Monoclinic TiTeSe4 from first principles

This crystal was derived from ZrTeSe4 (C2/m) by replacing Zr by Ti.

The geometry is from r2SCAN+D3(BJ) (our DFT code, 500 eV cutoff) under symmetry constraints. Single-point runs followed with PBEsol (VASP). Values from the hybrid HSE06+D3(BJ) (our DFT code) and rVV10 (our DFT code) follow a separate relaxation.

Computing times, on virtual CPUs of a shared Intel Xeon server
Method | k-points | One run
r2SCAN+D3(BJ) (our DFT code) | 10×6×10 | 5.4 min on 2 CPUs
rVV10 (our DFT code) | 10×6×10 | 2.9 min on 2 CPUs
PBEsol (VASP) | 10×6×10 | not given
r2SCAN+rVV10 (our DFT code) | 10×6×10 | 4.4 min on 2 CPUs
HSE06+D3(BJ) (our DFT code) | 10×6×10 | 2.5 min on 12 CPUs
One run is the wall time to compute the 6-atom cell from scratch, at fixed geometry with those k-points, plus any analysis of its bands, orbitals and charges, which differs between methods.

Spin-orbit coupling is left out of the properties listed below, though the crystal holds Te. HSE06+D3(BJ) (our DFT code): In tests on layered crystals, this functional made a layer's own lattice about 1% too small, and put the layers about 3% too close. The density of states is a broadened average over interpolated bands, and can be 20% or more from the value at the Fermi level itself.

data_TiTeSe4
_symmetry_space_group_name_H-M 'C2/m'
_symmetry_Int_Tables_number 12
_cell_length_a 13.689
_cell_length_b 3.73
_cell_length_c 6.666
_cell_angle_alpha 90
_cell_angle_beta 118.13
_cell_angle_gamma 90
loop_
_atom_site_label
_atom_site_fract_x
_atom_site_fract_y
_atom_site_fract_z
Se1 0.1301 0 0.8196
Se2 0.6229 0 0.2723
Ti1 0 0 0
Te1 0 0.5 0.5

Property | Method and value
Band gap (eV) | r2SCAN+D3(BJ) gives 0.07, HSE06+D3(BJ) gives 0.16, rVV10 gives 0.05, PBEsol gives 0.00
Formation energy (eV/atom) | r2SCAN+D3(BJ) gives −0.627, HSE06+D3(BJ) gives −0.603, rVV10 gives −0.500
Volume per atom (Å³) | r2SCAN+D3(BJ) gives 25.01, HSE06+D3(BJ) gives 23.24, rVV10 gives 25.81
Bulk modulus (GPa) | rVV10 gives 35
Density of states at E_F (states/eV per atom) | PBEsol gives 0.22
Shear modulus (GPa) | rVV10 gives 21
Highest phonon at Γ (cm⁻¹) | r2SCAN+D3(BJ) gives 267, rVV10 gives 238

At 0 K, r2SCAN+D3(BJ) finds no imaginary vibration at the zone centre, though rVV10 finds it unstable, with imaginary vibration at the zone centre (down to 75i cm⁻¹).